Computed properties of AuBiCl4 (C2/m)

This crystal was built from CuSbCl4 (C2/m; itself made from NiCl2 by substitution) by replacing Sb by Bi, then replacing Cu by Au.

How was it computed?
PBE+D3(BJ): plane-wave DFT (Quantum ESPRESSO), gave the structure
PBEsol0: hybrid DFT (PySCF), at the PBE+D3(BJ) geometry
PET-MAD-S 1.6+D3(BJ): machine-learned potential, relaxed for itself

Computing times, on virtual CPUs of a shared server
Method | k-points | One run
PBE+D3(BJ) (Quantum ESPRESSO) | 7×7×4 | 2.3 min on 8 CPUs
r2SCAN+D3(BJ) (GPAW) | 7×7×4 | not given
PBEsol0 (PySCF) | 4×4×2 | not given
PET-MAD-S 1.6+D3(BJ) | n/a | under 1 s on 1 CPU
One run is the wall time to compute the 6-atom cell from scratch, at fixed geometry with those k-points, plus any analysis of its bands, orbitals and charges, which differs between methods.

A machine-learned potential finds that this structure, once disturbed, distorts and gains at least 113 meV per atom. Spin-orbit coupling is left out of the properties listed below, though the crystal holds Bi.

Where are the atoms?
data_AuBiCl4
_symmetry_space_group_name_H-M 'C2/m'
_symmetry_Int_Tables_number 12
_cell_length_a 11.918
_cell_length_b 3.997
_cell_length_c 7.283
_cell_angle_alpha 90
_cell_angle_beta 94.12
_cell_angle_gamma 90
loop_
_atom_site_label
_atom_site_fract_x
_atom_site_fract_y
_atom_site_fract_z
Cl1 0.605 0 0.3465
Cl2 0.8596 0 0.1033
Au1 0 0 0.5
Bi1 0 0.5 0

What is known of its stability?
At 0 K, PET-MAD-S 1.6+D3(BJ) finds it unstable, with imaginary vibration at the zone centre (down to 140i cm⁻¹).

What does the calculation predict?
Property | Method and value
Band gap (eV) | PBE+D3(BJ) gives 1.08, PBEsol0 gives 2.41
Formation energy (eV/atom) | PBE+D3(BJ) gives −0.663, PET-MAD-S 1.6+D3(BJ) gives −0.757
Volume per atom (Å³) | PBE+D3(BJ) gives 28.84, PET-MAD-S 1.6+D3(BJ) gives 27.67

In PBE+D3(BJ) the gap is nearly direct; the valence edge is mainly Au d and Cl p; the conduction edge is mainly Bi p.